Relaxed structures: GaAl5N6

One point defect at a time was put into GaAl5N6: Ga-on-Al antisite (site 3 of 5); Al interstitial. The perfect cell has 36 atoms. Its lattice was held, and the atoms relaxed.

A neutral Ga-on-Al antisite (site 3 of 5) in GaAl5N6 (Cm), 36-atom cell, relaxed in PBE (VASP):
36
Lattice="5.745 -4.7143 -0.0109 5.745 4.7143 -0.0109 -1.8669 0 7.1935" pbc="T T T"
N 8.3 -1.575 0.673
N 2.507 0 0.655
N 8.3 1.575 0.673
N 5.642 -3.14 1.128
N 5.701 0 1.096
N 5.642 3.14 1.128
Al 6.622 -1.579 1.594
Al 0.853 0 1.609
Al 6.622 1.579 1.594
Al 3.939 -3.149 2.002
Ga 3.946 0 1.996
Al 3.939 3.149 2.002
N 3.837 -1.611 3.113
N 9.587 0 3.072
N 3.837 1.611 3.113
N 6.941 -1.57 3.462
N 1.197 0 3.475
N 6.941 1.57 3.462
Al 2.139 -1.574 3.987
Al 7.891 0 3.969
Al 2.139 1.574 3.987
Al 5.26 -1.575 4.372
Al -0.492 0 4.38
Al 5.26 1.575 4.372
N 5.184 -3.143 5.44
N 5.191 0 5.433
N 5.184 3.143 5.44
N 8.177 0 5.841
N 2.43 -1.57 5.857
N 2.43 1.57 5.857
Ga 3.452 -3.142 6.382
Ga 3.46 0 6.368
Ga 3.452 3.142 6.382
Al 0.779 -1.574 6.792
Al 6.526 0 6.787
Al 0.779 1.574 6.792

A neutral Al interstitial in GaAl5N6 (Cm), 36-atom cell, spin-polarized, relaxed in PBE (VASP):
37
Lattice="5.745 -4.7143 -0.0109 5.745 4.7143 -0.0109 -1.8669 0 7.1935" pbc="T T T"
N 2.598 -0.021 0.625
N 8.203 -1.582 0.718
N 8.322 1.562 0.703
N 5.582 -3.163 1.245
N 5.579 -0.043 1.215
Al 0.907 -0.009 1.363
Al 6.586 1.542 1.597
Al 6.523 -1.589 1.679
N 5.509 3.199 1.749
Al 3.877 -3.192 2.11
Al 3.847 -0.061 2.065
Al 3.684 3.043 2.118
N 3.845 -1.636 3.144
N 9.503 -0.051 3.25
N 3.782 1.492 3.156
N 1.433 0.002 3.268
N 6.971 1.511 3.436
Al 5.535 4.045 3.433
N 6.9 -1.628 3.529
Al 2.17 -1.615 4.017
Al 7.75 -0.032 4.023
Al 2.12 1.53 4.045
Al 5.265 1.465 4.323
Al 5.202 -1.654 4.446
N 5.452 3.184 5.04
Al 4.255 4.585 5.436
N 5.184 -0.039 5.471
N 5.031 -3.144 5.598
N 8.145 0.132 5.838
N 2.392 -1.463 5.875
N 2.342 1.596 5.895
Ga 3.441 0.068 6.455
Ga 3.269 -2.938 6.592
Al 0.69 -1.575 6.723
Al 6.531 -0.009 6.817
Al 0.731 1.571 6.812
Ga 3.642 2.776 6.851
